Monoclinic MnSTe from first principles

This crystal was modelled from CrSSe (P2/m; itself made from CrS2 by substitution) by replacing Cr by Mn, then replacing Se by Te.

Method
VASP relaxed the cell in rev-vdW-DF2, with PBE PAW potentials (S, Mn_pv, Te), a 500 eV cutoff, Gaussian smearing of 0.1 eV. That geometry also served for the hybrid HSE06 (VASP).

Computing times, on virtual CPUs of a shared server
Method | k-points | One run
rev-vdW-DF2 (VASP) | 6×10×6 | 2.1 min on 8 CPUs
HSE06 (VASP) | 3×6×4 | 20 min on 16 CPUs
One run is the wall time to compute the 6-atom cell from scratch, at fixed geometry with those k-points, plus any analysis of its bands, orbitals and charges, which differs between methods.

The density of states is a broadened average over interpolated bands, and can be 20% or more from the value at the Fermi level itself. The formation energy's elemental references include antiferromagnetic fcc Mn and the S8 molecule. The spins were started parallel, and another order may lie lower.

Structure
data_MnSTe
_symmetry_space_group_name_H-M 'P2/m'
_symmetry_Int_Tables_number 10
_cell_length_a 6.086
_cell_length_b 3.394
_cell_length_c 6.1
_cell_angle_alpha 90
_cell_angle_beta 95.1
_cell_angle_gamma 90
loop_
_atom_site_label
_atom_site_fract_x
_atom_site_fract_y
_atom_site_fract_z
S1 0.194 0 0.6908
Mn1 0 0 0
Mn2 0 0.5 0.5
Te1 0.2927 0.5 0.1946

Properties
Formation energy (eV/atom): rev-vdW-DF2 gives −0.448
Spin moment per atom (μB): rev-vdW-DF2 gives 0.89, HSE06 gives 1.06
Volume per atom (Å³): rev-vdW-DF2 gives 20.92
Density of states within 0.4 eV of E_F (states/eV per atom): rev-vdW-DF2 gives 0.54

It has no band gap in rev-vdW-DF2, and the states at the Fermi level are mainly Mn d.